Relaxed structures: Ca3MgPAsI2

In Ca3MgPAsI2, every As atom was replaced by N, Sb or Bi. Each began in the structure of Ca3MgPAsI2, and the atoms and the lattice relaxed within its symmetry.

Ca3MgPAsI2 (Pm), relaxed in r2SCAN (our DFT code):
{"group": "Pm", "cell": {"a": 7.4, "b": 4.271, "c": 7.834, "beta": 107.43}, "sites": [["As", "1a", 0.0002, 0, 0.9847], ["Ca", "1a", 0.7347, 0, 0.1925], ["Ca", "1b", 0.2264, 0.5, 0.1938], ["Ca", "1b", 0.7629, 0.5, 0.7863], ["I", "1a", 0.4906, 0, 0.4914], ["I", "1b", 0.9878, 0.5, 0.481], ["Mg", "1a", 0.3015, 0, 0.8788], ["P", "1b", 0.4959, 0.5, 0.9915]]}

Ca3MgPAsI2 (Pm), relaxed in optB86b-vdW (VASP):
{"group": "Pm", "cell": {"a": 7.356, "b": 4.249, "c": 7.732, "beta": 107.69}, "sites": [["As", "1a", 0.9987, 0, 0.9843], ["Ca", "1a", 0.7346, 0, 0.1948], ["Ca", "1b", 0.2276, 0.5, 0.1939], ["Ca", "1b", 0.7605, 0.5, 0.7843], ["I", "1a", 0.4886, 0, 0.493], ["I", "1b", 0.9932, 0.5, 0.487], ["Mg", "1a", 0.2995, 0, 0.8708], ["P", "1b", 0.4971, 0.5, 0.9919]]}

Ca3MgPAsI2 (Pm), relaxed in r2SCAN+rVV10 (our DFT code):
{"group": "Pm", "cell": {"a": 7.365, "b": 4.251, "c": 7.763, "beta": 107.67}, "sites": [["As", "1a", 0.9997, 0, 0.9849], ["Ca", "1a", 0.7347, 0, 0.1935], ["Ca", "1b", 0.2273, 0.5, 0.1946], ["Ca", "1b", 0.7618, 0.5, 0.785], ["I", "1a", 0.4904, 0, 0.4921], ["I", "1b", 0.9913, 0.5, 0.4847], ["Mg", "1a", 0.2992, 0, 0.8743], ["P", "1b", 0.4956, 0.5, 0.9909]]}

Ca3MgPNI2 (Pm), relaxed in PBEsol (our DFT code):
{"group": "Pm", "cell": {"a": 6.818, "b": 3.951, "c": 7.636, "beta": 109.73}, "sites": [["Ca", "1a", 0.7529, 0, 0.171], ["Ca", "1b", 0.2094, 0.5, 0.183], ["Ca", "1b", 0.7929, 0.5, 0.8097], ["I", "1a", 0.5143, 0, 0.4832], ["I", "1b", 0.0195, 0.5, 0.5035], ["Mg", "1a", 0.2348, 0, 0.8751], ["N", "1a", 0.9977, 0, 0.9981], ["P", "1b", 0.4785, 0.5, 0.9764]]}

Ca3MgPNI2 (Pm), relaxed in r2SCAN+rVV10 (our DFT code):
{"group": "Pm", "cell": {"a": 6.864, "b": 3.981, "c": 7.683, "beta": 109.7}, "sites": [["Ca", "1a", 0.7527, 0, 0.1702], ["Ca", "1b", 0.2097, 0.5, 0.1837], ["Ca", "1b", 0.7934, 0.5, 0.8094], ["I", "1a", 0.5135, 0, 0.484], ["I", "1b", 0.0166, 0.5, 0.5004], ["Mg", "1a", 0.2371, 0, 0.8791], ["N", "1a", 0.9998, 0, 0.9977], ["P", "1b", 0.4773, 0.5, 0.9755]]}

Ca3MgPSbI2 (Pm), relaxed in PBEsol (our DFT code):
{"group": "Pm", "cell": {"a": 7.53, "b": 4.32, "c": 7.68, "beta": 103.97}, "sites": [["Ca", "1a", 0.7335, 0, 0.2023], ["Ca", "1b", 0.2283, 0.5, 0.1965], ["Ca", "1b", 0.7477, 0.5, 0.7739], ["I", "1a", 0.4652, 0, 0.5063], ["I", "1b", 0.9653, 0.5, 0.4676], ["Mg", "1a", 0.3414, 0, 0.8783], ["P", "1b", 0.5135, 0.5, 0.0109], ["Sb", "1a", 0.0051, 0, 0.9642]]}

Ca3MgPSbI2 (Pm), relaxed in r2SCAN+rVV10 (our DFT code):
{"group": "Pm", "cell": {"a": 7.581, "b": 4.349, "c": 7.747, "beta": 104.09}, "sites": [["Ca", "1a", 0.7329, 0, 0.2009], ["Ca", "1b", 0.2288, 0.5, 0.1978], ["Ca", "1b", 0.7497, 0.5, 0.7749], ["I", "1a", 0.4669, 0, 0.5057], ["I", "1b", 0.9646, 0.5, 0.4669], ["Mg", "1a", 0.3399, 0, 0.8801], ["P", "1b", 0.5108, 0.5, 0.0078], ["Sb", "1a", 0.0063, 0, 0.9658]]}

Ca3MgPBiI2 (Pm), relaxed in PBEsol (our DFT code):
{"group": "Pm", "cell": {"a": 7.595, "b": 4.342, "c": 7.692, "beta": 103.17}, "sites": [["Bi", "1a", 0.0057, 0, 0.959], ["Ca", "1a", 0.7327, 0, 0.2042], ["Ca", "1b", 0.229, 0.5, 0.1978], ["Ca", "1b", 0.7436, 0.5, 0.7713], ["I", "1a", 0.4626, 0, 0.5081], ["I", "1b", 0.9599, 0.5, 0.464], ["Mg", "1a", 0.3501, 0, 0.8809], ["P", "1b", 0.5164, 0.5, 0.0146]]}

Ca3MgPBiI2 (Pm), relaxed in optB86b-vdW (VASP):
{"group": "Pm", "cell": {"a": 7.627, "b": 4.363, "c": 7.736, "beta": 103.49}, "sites": [["Bi", "1a", 0.0053, 0, 0.9598], ["Ca", "1a", 0.7331, 0, 0.204], ["Ca", "1b", 0.2295, 0.5, 0.1983], ["Ca", "1b", 0.7432, 0.5, 0.7712], ["I", "1a", 0.4634, 0, 0.5068], ["I", "1b", 0.9624, 0.5, 0.4659], ["Mg", "1a", 0.3481, 0, 0.881], ["P", "1b", 0.5151, 0.5, 0.013]]}

Ca3MgPBiI2 (Pm), relaxed in r2SCAN+rVV10 (our DFT code):
{"group": "Pm", "cell": {"a": 7.637, "b": 4.369, "c": 7.755, "beta": 103.37}, "sites": [["Bi", "1a", 0.0068, 0, 0.9611], ["Ca", "1a", 0.7323, 0, 0.2026], ["Ca", "1b", 0.2295, 0.5, 0.1988], ["Ca", "1b", 0.7462, 0.5, 0.7726], ["I", "1a", 0.464, 0, 0.508], ["I", "1b", 0.9599, 0.5, 0.4639], ["Mg", "1a", 0.3478, 0, 0.8818], ["P", "1b", 0.5135, 0.5, 0.0112]]}

Ca3MgPSbI2 (Pm), held on the lattice of Ca3MgPAsI2, relaxed in r2SCAN (our DFT code):
{"group": "Pm", "cell": {"a": 7.4, "b": 4.271, "c": 7.834, "beta": 107.44}, "sites": [["Ca", "1a", 0.7372, 0, 0.2035], ["Ca", "1b", 0.2363, 0.5, 0.2004], ["Ca", "1b", 0.7384, 0.5, 0.7709], ["I", "1a", 0.4764, 0, 0.4951], ["I", "1b", 0.9838, 0.5, 0.4815], ["Mg", "1a", 0.3236, 0, 0.8757], ["P", "1b", 0.5059, 0.5, 0.0012], ["Sb", "1a", 0.9984, 0, 0.9716]]}

Ca3MgPSbI2 (Pm), held on the lattice of Ca3MgPAsI2, relaxed in PBEsol (our DFT code):
{"group": "Pm", "cell": {"a": 7.311, "b": 4.225, "c": 7.688, "beta": 107.68}, "sites": [["Ca", "1a", 0.7381, 0, 0.2069], ["Ca", "1b", 0.2365, 0.5, 0.1998], ["Ca", "1b", 0.735, 0.5, 0.7683], ["I", "1a", 0.473, 0, 0.4956], ["I", "1b", 0.99, 0.5, 0.4877], ["Mg", "1a", 0.3225, 0, 0.8678], ["P", "1b", 0.5087, 0.5, 0.004], ["Sb", "1a", 0.9962, 0, 0.9699]]}

Ca3MgPSbI2 (Pm), held on the lattice of Ca3MgPAsI2, relaxed in r2SCAN+rVV10 (our DFT code):
{"group": "Pm", "cell": {"a": 7.365, "b": 4.251, "c": 7.763, "beta": 107.68}, "sites": [["Ca", "1a", 0.7372, 0, 0.2048], ["Ca", "1b", 0.2368, 0.5, 0.2012], ["Ca", "1b", 0.7373, 0.5, 0.7696], ["I", "1a", 0.4761, 0, 0.4951], ["I", "1b", 0.9875, 0.5, 0.4851], ["Mg", "1a", 0.3217, 0, 0.8716], ["P", "1b", 0.5056, 0.5, 0.001], ["Sb", "1a", 0.9977, 0, 0.9716]]}
